Relaxed structures: Cd2Zn3S5

One point defect at a time was put into Cd2Zn3S5: Zn vacancy (site 3 of 3); Cd interstitial. The perfect cell has 30 atoms. Its lattice was held, and the atoms relaxed.

A neutral Zn vacancy (site 3 of 3) in Cd2Zn3S5 (Cm), 30-atom cell, spin-polarized, relaxed in PBEsol (VASP):
29
Lattice="0 -6.7656 0 -5.8592 -3.3828 0 1.9531 1.1276 -16.1696" pbc="T T T"
S -3.903 -2.253 -14.131
S -1.951 -5.635 -13.84
S 0.003 -2.255 -13.84
Cd -3.903 -6.885 -12.902
Cd -2.055 -3.32 -12.902
Cd 0.106 0.061 -12.905
S -3.909 -6.773 -10.358
S -1.961 -3.382 -10.358
S 0.002 0.001 -10.361
Zn -3.911 -4.513 -9.625
Zn -0.004 -4.513 -9.625
Zn -1.955 -1.129 -9.625
S -3.907 -4.511 -7.283
S -0.001 -4.511 -7.283
S -1.948 -1.125 -7.283
Zn -3.904 -6.766 -6.556
Zn -1.952 -3.381 -6.556
Zn 0.003 0.002 -6.54
S -3.907 -6.767 -4.243
S -1.955 -3.383 -4.243
S -0.001 -0.001 -4.224
Cd -1.961 -5.635 -3.135
Cd -3.902 -2.253 -3.134
Cd -0.001 -2.264 -3.135
S -2.002 -5.61 -0.675
S 0 -2.312 -0.675
S -3.854 -2.225 -0.674
Zn -3.907 -6.764 -0.021
Zn -1.952 -3.384 -0.021

A neutral Cd interstitial in Cd2Zn3S5 (Cm), 30-atom cell, relaxed in PBEsol (VASP):
31
Lattice="0 -6.7656 0 -5.8592 -3.3828 0 1.9531 1.1276 -16.1696" pbc="T T T"
Zn -1.875 -5.673 -16.051
Zn 0.008 -2.17 -16.051
Zn 1.884 1.087 -16.049
S -1.92 -5.655 -13.776
S -3.945 -2.278 -13.774
S 0.001 -2.218 -13.776
Cd -3.904 -6.768 -12.836
Cd -1.954 -3.38 -12.836
Cd -0.006 -0.004 -12.706
S -3.905 -6.77 -10.342
S -1.956 -3.379 -10.342
S -0.004 -0.002 -10.25
Zn -3.891 -4.523 -9.644
Zn -0.003 -4.491 -9.644
Zn -1.971 -1.138 -9.614
S -3.899 -4.514 -7.343
S 0 -4.503 -7.343
S -1.959 -1.131 -7.312
Zn -3.922 -6.755 -6.668
Zn -1.952 -3.402 -6.668
Zn 0.017 0.01 -6.69
S -3.873 -6.789 -4.378
S -1.957 -3.342 -4.378
S -0.036 -0.021 -4.396
Cd -1.95 -5.522 -3.333
Cd -4.017 -2.319 -3.324
Cd 0.102 -2.311 -3.333
Cd -1.954 -1.128 -1.916
S -5.722 -5.709 -0.627
S -1.947 -5.484 -0.627
S -4.035 -2.329 -0.621
